Relaxed structures: BaSr5SSe3Te2

A uniaxial stress strained BaSr5SSe3Te2 along [100]. Positive strain is tensile. Indices refer to the conventional cell of the ordered crystal (Cm). The atoms and the rest of the lattice relaxed, so that the only stress is the imposed one.

BaSr5SSe3Te2 (Cm), relaxed in HSE06 (our DFT code):
{"group": "Cm", "cell": {"a": 19.887, "b": 4.537, "c": 9.115, "beta": 103.27}, "sites": [["Ba", "2a", 0.4971, 0, 0.7393], ["S", "2a", 0.0003, 0, 0.491], ["Se", "2a", 0.0005, 0, 0.0092], ["Se", "2a", 0.1665, 0.5, 0.3357], ["Se", "2a", 0.3296, 0, 0.6617], ["Sr", "2a", 0.003, 0.5, 0.2599], ["Sr", "2a", 0.1623, 0, 0.0946], ["Sr", "2a", 0.1631, 0, 0.5697], ["Sr", "2a", 0.3351, 0.5, 0.4267], ["Sr", "2a", 0.3387, 0.5, 0.9091], ["Te", "2a", 0.1703, 0.5, 0.8347], ["Te", "2a", 0.3334, 0, 0.1683]]}

BaSr5SSe3Te2 (Cm), relaxed in SOGGA (VASP):
{"group": "Cm", "cell": {"a": 19.591, "b": 4.471, "c": 8.985, "beta": 103.29}, "sites": [["Ba", "2a", 0.4968, 0, 0.7393], ["S", "2a", 0.0001, 0, 0.4913], ["Se", "2a", 0.0007, 0, 0.0089], ["Se", "2a", 0.1671, 0.5, 0.3359], ["Se", "2a", 0.329, 0, 0.6619], ["Sr", "2a", 0.0033, 0.5, 0.2599], ["Sr", "2a", 0.1624, 0, 0.0949], ["Sr", "2a", 0.1629, 0, 0.5698], ["Sr", "2a", 0.3351, 0.5, 0.4269], ["Sr", "2a", 0.3389, 0.5, 0.9086], ["Te", "2a", 0.1703, 0.5, 0.8352], ["Te", "2a", 0.3334, 0, 0.1676]]}

BaSr5SSe3Te2 (Cm), relaxed in r2SCAN+D4 (our DFT code):
{"group": "Cm", "cell": {"a": 19.846, "b": 4.529, "c": 9.098, "beta": 103.28}, "sites": [["Ba", "2a", 0.4969, 0, 0.7395], ["S", "2a", 0.0002, 0, 0.4904], ["Se", "2a", 0.0006, 0, 0.0096], ["Se", "2a", 0.1667, 0.5, 0.3357], ["Se", "2a", 0.3293, 0, 0.6618], ["Sr", "2a", 0.0032, 0.5, 0.2597], ["Sr", "2a", 0.1624, 0, 0.0946], ["Sr", "2a", 0.1631, 0, 0.5696], ["Sr", "2a", 0.335, 0.5, 0.4268], ["Sr", "2a", 0.3388, 0.5, 0.9091], ["Te", "2a", 0.1703, 0.5, 0.8347], ["Te", "2a", 0.3336, 0, 0.1684]]}

BaSr5SSe3Te2 (Cm), -0.8% uniaxial strain along [100], relaxed in HSE06 (our DFT code):
{"group": "Cm", "cell": {"a": 19.728, "b": 4.543, "c": 9.118, "beta": 102.96}, "sites": [["Ba", "2a", 0.4969, 0, 0.7394], ["S", "2a", 0.0001, 0, 0.491], ["Se", "2a", 0.0006, 0, 0.0092], ["Se", "2a", 0.1667, 0.5, 0.3357], ["Se", "2a", 0.3293, 0, 0.6616], ["Sr", "2a", 0.0032, 0.5, 0.26], ["Sr", "2a", 0.1623, 0, 0.0944], ["Sr", "2a", 0.163, 0, 0.5696], ["Sr", "2a", 0.3352, 0.5, 0.4268], ["Sr", "2a", 0.3388, 0.5, 0.9094], ["Te", "2a", 0.1703, 0.5, 0.8346], ["Te", "2a", 0.3335, 0, 0.1683]]}

BaSr5SSe3Te2 (Cm), -0.8% uniaxial strain along [100], relaxed in PBEsol (our DFT code):
{"group": "Cm", "cell": {"a": 19.477, "b": 4.486, "c": 9.004, "beta": 102.92}, "sites": [["Ba", "2a", 0.4967, 0, 0.7394], ["S", "2a", 0.5, 0.5, 0.4909], ["Se", "2a", 0.0007, 0, 0.0092], ["Se", "2a", 0.1671, 0.5, 0.3358], ["Se", "2a", 0.3288, 0, 0.6618], ["Sr", "2a", 0.0035, 0.5, 0.2599], ["Sr", "2a", 0.1625, 0, 0.0946], ["Sr", "2a", 0.1628, 0, 0.5696], ["Sr", "2a", 0.3352, 0.5, 0.4269], ["Sr", "2a", 0.3389, 0.5, 0.909], ["Te", "2a", 0.1703, 0.5, 0.835], ["Te", "2a", 0.3335, 0, 0.1679]]}

BaSr5SSe3Te2 (Cm), -0.8% uniaxial strain along [100], relaxed in r2SCAN (our DFT code):
{"group": "Cm", "cell": {"a": 19.75, "b": 4.549, "c": 9.128, "beta": 102.96}, "sites": [["Ba", "2a", 0.4968, 0, 0.7395], ["S", "2a", 0.0001, 0, 0.4905], ["Se", "2a", 0.0006, 0, 0.0096], ["Se", "2a", 0.1667, 0.5, 0.3357], ["Se", "2a", 0.3291, 0, 0.6617], ["Sr", "2a", 0.0034, 0.5, 0.2597], ["Sr", "2a", 0.1624, 0, 0.0945], ["Sr", "2a", 0.163, 0, 0.5695], ["Sr", "2a", 0.3351, 0.5, 0.4269], ["Sr", "2a", 0.3388, 0.5, 0.9093], ["Te", "2a", 0.1703, 0.5, 0.8345], ["Te", "2a", 0.3336, 0, 0.1685]]}

BaSr5SSe3Te2 (Cm), -0.8% uniaxial strain along [100], relaxed in SOGGA (VASP):
{"group": "Cm", "cell": {"a": 19.435, "b": 4.476, "c": 8.985, "beta": 102.91}, "sites": [["Ba", "2a", 0.0034, 0.5, 0.2606], ["S", "2a", 0.0001, 0, 0.5087], ["Se", "2a", 0.1713, 0.5, 0.3381], ["Se", "2a", 0.3327, 0, 0.6641], ["Se", "2a", 0.4993, 0.5, 0.9911], ["Sr", "2a", 0.1611, 0, 0.0912], ["Sr", "2a", 0.1647, 0, 0.573], ["Sr", "2a", 0.3373, 0.5, 0.4304], ["Sr", "2a", 0.3375, 0.5, 0.9053], ["Sr", "2a", 0.4965, 0, 0.7401], ["Te", "2a", 0.1665, 0.5, 0.8324], ["Te", "2a", 0.3297, 0, 0.1649]]}

BaSr5SSe3Te2 (Cm), -0.8% uniaxial strain along [100], relaxed in r2SCAN+D4 (our DFT code):
{"group": "Cm", "cell": {"a": 19.687, "b": 4.535, "c": 9.099, "beta": 102.95}, "sites": [["Ba", "2a", 0.0033, 0.5, 0.2605], ["S", "2a", 0.4999, 0.5, 0.5095], ["Se", "2a", 0.171, 0.5, 0.3383], ["Se", "2a", 0.3332, 0, 0.6643], ["Se", "2a", 0.4993, 0.5, 0.9904], ["Sr", "2a", 0.1612, 0, 0.0907], ["Sr", "2a", 0.1649, 0, 0.5731], ["Sr", "2a", 0.3371, 0.5, 0.4305], ["Sr", "2a", 0.3375, 0.5, 0.9055], ["Sr", "2a", 0.4966, 0, 0.7403], ["Te", "2a", 0.1663, 0.5, 0.8316], ["Te", "2a", 0.3297, 0, 0.1654]]}

BaSr5SSe3Te2 (Cm), -1.6% uniaxial strain along [100], relaxed in HSE06 (our DFT code):
{"group": "Cm", "cell": {"a": 19.569, "b": 4.549, "c": 9.119, "beta": 102.62}, "sites": [["Ba", "2a", 0.4967, 0, 0.7395], ["S", "2a", 0.5, 0.5, 0.4909], ["Se", "2a", 0.0006, 0, 0.0093], ["Se", "2a", 0.1669, 0.5, 0.3358], ["Se", "2a", 0.329, 0, 0.6616], ["Sr", "2a", 0.0034, 0.5, 0.26], ["Sr", "2a", 0.1624, 0, 0.0942], ["Sr", "2a", 0.1629, 0, 0.5695], ["Sr", "2a", 0.3353, 0.5, 0.4268], ["Sr", "2a", 0.3388, 0.5, 0.9096], ["Te", "2a", 0.1703, 0.5, 0.8346], ["Te", "2a", 0.3336, 0, 0.1683]]}

BaSr5SSe3Te2 (Cm), -1.6% uniaxial strain along [100], relaxed in PBEsol (our DFT code):
{"group": "Cm", "cell": {"a": 19.32, "b": 4.492, "c": 9.004, "beta": 102.53}, "sites": [["Ba", "2a", 0.0035, 0.5, 0.2605], ["S", "2a", 0.0002, 0, 0.5091], ["Se", "2a", 0.1715, 0.5, 0.3383], ["Se", "2a", 0.3327, 0, 0.6642], ["Se", "2a", 0.4992, 0.5, 0.9907], ["Sr", "2a", 0.161, 0, 0.0908], ["Sr", "2a", 0.1647, 0, 0.573], ["Sr", "2a", 0.3374, 0.5, 0.4306], ["Sr", "2a", 0.3374, 0.5, 0.9055], ["Sr", "2a", 0.4963, 0, 0.7401], ["Te", "2a", 0.1664, 0.5, 0.832], ["Te", "2a", 0.3297, 0, 0.1651]]}

BaSr5SSe3Te2 (Cm), -1.6% uniaxial strain along [100], relaxed in r2SCAN (our DFT code):
{"group": "Cm", "cell": {"a": 19.591, "b": 4.555, "c": 9.129, "beta": 102.61}, "sites": [["Ba", "2a", 0.0034, 0.5, 0.2604], ["S", "2a", 0, 0, 0.5095], ["Se", "2a", 0.1712, 0.5, 0.3384], ["Se", "2a", 0.3331, 0, 0.6643], ["Se", "2a", 0.4993, 0.5, 0.9904], ["Sr", "2a", 0.1611, 0, 0.0904], ["Sr", "2a", 0.1648, 0, 0.5731], ["Sr", "2a", 0.3371, 0.5, 0.4306], ["Sr", "2a", 0.3375, 0.5, 0.9057], ["Sr", "2a", 0.4965, 0, 0.7402], ["Te", "2a", 0.1663, 0.5, 0.8315], ["Te", "2a", 0.3297, 0, 0.1655]]}

BaSr5SSe3Te2 (Cm), -1.6% uniaxial strain along [100], relaxed in SOGGA (VASP):
{"group": "Cm", "cell": {"a": 19.278, "b": 4.482, "c": 8.984, "beta": 102.49}, "sites": [["Ba", "2a", 0.0036, 0.5, 0.2605], ["S", "2a", 0.0002, 0, 0.5087], ["Se", "2a", 0.1716, 0.5, 0.3382], ["Se", "2a", 0.3325, 0, 0.6642], ["Se", "2a", 0.4992, 0.5, 0.991], ["Sr", "2a", 0.161, 0, 0.091], ["Sr", "2a", 0.1646, 0, 0.5728], ["Sr", "2a", 0.3374, 0.5, 0.9055], ["Sr", "2a", 0.3374, 0.5, 0.4306], ["Sr", "2a", 0.4963, 0, 0.7401], ["Te", "2a", 0.1664, 0.5, 0.8323], ["Te", "2a", 0.3298, 0, 0.165]]}

BaSr5SSe3Te2 (Cm), -1.6% uniaxial strain along [100], relaxed in r2SCAN+D4 (our DFT code):
{"group": "Cm", "cell": {"a": 19.528, "b": 4.54, "c": 9.1, "beta": 102.59}, "sites": [["Ba", "2a", 0.0034, 0.5, 0.2604], ["S", "2a", 0.0001, 0, 0.5095], ["Se", "2a", 0.1713, 0.5, 0.3384], ["Se", "2a", 0.333, 0, 0.6642], ["Se", "2a", 0.4993, 0.5, 0.9903], ["Sr", "2a", 0.1611, 0, 0.0905], ["Sr", "2a", 0.1647, 0, 0.5731], ["Sr", "2a", 0.3372, 0.5, 0.4306], ["Sr", "2a", 0.3374, 0.5, 0.9056], ["Sr", "2a", 0.4964, 0, 0.7402], ["Te", "2a", 0.1663, 0.5, 0.8316], ["Te", "2a", 0.3297, 0, 0.1655]]}

BaSr5SSe3Te2 (Cm), -2.4% uniaxial strain along [100], relaxed in HSE06 (our DFT code):
{"group": "Cm", "cell": {"a": 19.41, "b": 4.556, "c": 9.12, "beta": 102.25}, "sites": [["Ba", "2a", 0.0035, 0.5, 0.2605], ["S", "2a", 0.0001, 0, 0.509], ["Se", "2a", 0.1713, 0.5, 0.3385], ["Se", "2a", 0.3329, 0, 0.6642], ["Se", "2a", 0.4993, 0.5, 0.9907], ["Sr", "2a", 0.1611, 0, 0.0902], ["Sr", "2a", 0.1645, 0, 0.5731], ["Sr", "2a", 0.3373, 0.5, 0.4307], ["Sr", "2a", 0.3375, 0.5, 0.906], ["Sr", "2a", 0.4964, 0, 0.74], ["Te", "2a", 0.1663, 0.5, 0.8316], ["Te", "2a", 0.3297, 0, 0.1655]]}

BaSr5SSe3Te2 (Cm), -2.4% uniaxial strain along [100], relaxed in PBEsol (our DFT code):
{"group": "Cm", "cell": {"a": 19.164, "b": 4.498, "c": 9.003, "beta": 102.11}, "sites": [["Ba", "2a", 0.0037, 0.5, 0.2604], ["S", "2a", 0.0003, 0, 0.5091], ["Se", "2a", 0.1718, 0.5, 0.3383], ["Se", "2a", 0.3325, 0, 0.6642], ["Se", "2a", 0.4992, 0.5, 0.9907], ["Sr", "2a", 0.161, 0, 0.0906], ["Sr", "2a", 0.1646, 0, 0.5728], ["Sr", "2a", 0.3373, 0.5, 0.9058], ["Sr", "2a", 0.3375, 0.5, 0.4308], ["Sr", "2a", 0.4961, 0, 0.7401], ["Te", "2a", 0.1662, 0.5, 0.832], ["Te", "2a", 0.3297, 0, 0.1652]]}

BaSr5SSe3Te2 (Cm), -2.4% uniaxial strain along [100], relaxed in r2SCAN (our DFT code):
{"group": "Cm", "cell": {"a": 19.432, "b": 4.562, "c": 9.129, "beta": 102.22}, "sites": [["Ba", "2a", 0.0036, 0.5, 0.2603], ["S", "2a", 0.0002, 0, 0.5094], ["Se", "2a", 0.1715, 0.5, 0.3385], ["Se", "2a", 0.3329, 0, 0.6642], ["Se", "2a", 0.4992, 0.5, 0.9903], ["Sr", "2a", 0.1611, 0, 0.0902], ["Sr", "2a", 0.1647, 0, 0.573], ["Sr", "2a", 0.3373, 0.5, 0.4307], ["Sr", "2a", 0.3374, 0.5, 0.9059], ["Sr", "2a", 0.4963, 0, 0.7402], ["Te", "2a", 0.1662, 0.5, 0.8315], ["Te", "2a", 0.3298, 0, 0.1656]]}

BaSr5SSe3Te2 (Cm), -2.4% uniaxial strain along [100], relaxed in SOGGA (VASP):
{"group": "Cm", "cell": {"a": 19.122, "b": 4.489, "c": 8.982, "beta": 102.03}, "sites": [["Ba", "2a", 0.0038, 0.5, 0.2604], ["S", "2a", 0.0003, 0, 0.5087], ["Se", "2a", 0.1719, 0.5, 0.3382], ["Se", "2a", 0.3323, 0, 0.6642], ["Se", "2a", 0.4991, 0.5, 0.991], ["Sr", "2a", 0.161, 0, 0.0908], ["Sr", "2a", 0.1645, 0, 0.5727], ["Sr", "2a", 0.3373, 0.5, 0.9057], ["Sr", "2a", 0.3376, 0.5, 0.4308], ["Sr", "2a", 0.4961, 0, 0.7401], ["Te", "2a", 0.1663, 0.5, 0.8322], ["Te", "2a", 0.3298, 0, 0.1652]]}

BaSr5SSe3Te2 (Cm), -2.4% uniaxial strain along [100], relaxed in r2SCAN+D4 (our DFT code):
{"group": "Cm", "cell": {"a": 19.37, "b": 4.547, "c": 9.099, "beta": 102.19}, "sites": [["Ba", "2a", 0.0036, 0.5, 0.2603], ["S", "2a", 0.0002, 0, 0.5095], ["Se", "2a", 0.1716, 0.5, 0.3385], ["Se", "2a", 0.3328, 0, 0.6642], ["Se", "2a", 0.4992, 0.5, 0.9903], ["Sr", "2a", 0.1611, 0, 0.0903], ["Sr", "2a", 0.1646, 0, 0.573], ["Sr", "2a", 0.3373, 0.5, 0.4308], ["Sr", "2a", 0.3374, 0.5, 0.9058], ["Sr", "2a", 0.4962, 0, 0.7402], ["Te", "2a", 0.1662, 0.5, 0.8315], ["Te", "2a", 0.3298, 0, 0.1655]]}

BaSr5SSe3Te2 (Cm), -2.4% uniaxial strain along [100], other dimensions held, relaxed in HSE06 (our DFT code):
{"group": "Cm", "cell": {"a": 19.41, "b": 4.537, "c": 9.104, "beta": 102.96}, "sites": [["Ba", "2a", 0.4965, 0, 0.7393], ["S", "2a", 0.4999, 0.5, 0.4909], ["Se", "2a", 0.0007, 0, 0.0093], ["Se", "2a", 0.1672, 0.5, 0.336], ["Se", "2a", 0.3286, 0, 0.6614], ["Sr", "2a", 0.0037, 0.5, 0.26], ["Sr", "2a", 0.1625, 0, 0.0944], ["Sr", "2a", 0.1627, 0, 0.5697], ["Sr", "2a", 0.3354, 0.5, 0.4266], ["Sr", "2a", 0.339, 0.5, 0.9094], ["Te", "2a", 0.1703, 0.5, 0.8349], ["Te", "2a", 0.3337, 0, 0.1681]]}

BaSr5SSe3Te2 (Cm), -2.4% uniaxial strain along [100], other dimensions held, relaxed in PBEsol (our DFT code):
{"group": "Cm", "cell": {"a": 19.163, "b": 4.481, "c": 8.992, "beta": 102.97}, "sites": [["Ba", "2a", 0.4962, 0, 0.7393], ["S", "2a", 0.4997, 0.5, 0.4908], ["Se", "2a", 0.0009, 0, 0.0094], ["Se", "2a", 0.1676, 0.5, 0.3361], ["Se", "2a", 0.328, 0, 0.6614], ["Sr", "2a", 0.0039, 0.5, 0.2599], ["Sr", "2a", 0.1624, 0, 0.5696], ["Sr", "2a", 0.1627, 0, 0.0947], ["Sr", "2a", 0.3354, 0.5, 0.4268], ["Sr", "2a", 0.3391, 0.5, 0.909], ["Te", "2a", 0.1703, 0.5, 0.8352], ["Te", "2a", 0.3338, 0, 0.1677]]}

BaSr5SSe3Te2 (Cm), -2.4% uniaxial strain along [100], other dimensions held, relaxed in r2SCAN (our DFT code):
{"group": "Cm", "cell": {"a": 19.431, "b": 4.543, "c": 9.114, "beta": 102.97}, "sites": [["Ba", "2a", 0.4964, 0, 0.7395], ["S", "2a", 0.4999, 0.5, 0.4904], ["Se", "2a", 0.0008, 0, 0.0097], ["Se", "2a", 0.1672, 0.5, 0.336], ["Se", "2a", 0.3284, 0, 0.6614], ["Sr", "2a", 0.0038, 0.5, 0.2598], ["Sr", "2a", 0.1626, 0, 0.0945], ["Sr", "2a", 0.1627, 0, 0.5696], ["Sr", "2a", 0.3352, 0.5, 0.4267], ["Sr", "2a", 0.339, 0.5, 0.9094], ["Te", "2a", 0.1703, 0.5, 0.8348], ["Te", "2a", 0.3338, 0, 0.1683]]}

BaSr5SSe3Te2 (Cm), -2.4% uniaxial strain along [100], other dimensions held, relaxed in SOGGA (VASP):
{"group": "Cm", "cell": {"a": 19.122, "b": 4.471, "c": 8.974, "beta": 102.98}, "sites": [["Ba", "2a", 0.0038, 0.5, 0.2607], ["S", "2a", 0.0003, 0, 0.5089], ["Se", "2a", 0.1721, 0.5, 0.3384], ["Se", "2a", 0.3322, 0, 0.6639], ["Se", "2a", 0.4991, 0.5, 0.991], ["Sr", "2a", 0.1609, 0, 0.0912], ["Sr", "2a", 0.1646, 0, 0.5732], ["Sr", "2a", 0.3373, 0.5, 0.9052], ["Sr", "2a", 0.3377, 0.5, 0.4303], ["Sr", "2a", 0.4961, 0, 0.7401], ["Te", "2a", 0.1663, 0.5, 0.8325], ["Te", "2a", 0.3297, 0, 0.1646]]}

BaSr5SSe3Te2 (Cm), -2.4% uniaxial strain along [100], other dimensions held, relaxed in r2SCAN+D4 (our DFT code):
{"group": "Cm", "cell": {"a": 19.37, "b": 4.529, "c": 9.086, "beta": 102.97}, "sites": [["Ba", "2a", 0.0037, 0.5, 0.2605], ["S", "2a", 0.0002, 0, 0.5096], ["Se", "2a", 0.1718, 0.5, 0.3386], ["Se", "2a", 0.3327, 0, 0.664], ["Se", "2a", 0.4992, 0.5, 0.9902], ["Sr", "2a", 0.161, 0, 0.0907], ["Sr", "2a", 0.1647, 0, 0.5733], ["Sr", "2a", 0.3373, 0.5, 0.9054], ["Sr", "2a", 0.3374, 0.5, 0.4304], ["Sr", "2a", 0.4962, 0, 0.7402], ["Te", "2a", 0.1662, 0.5, 0.8317], ["Te", "2a", 0.3297, 0, 0.1652]]}
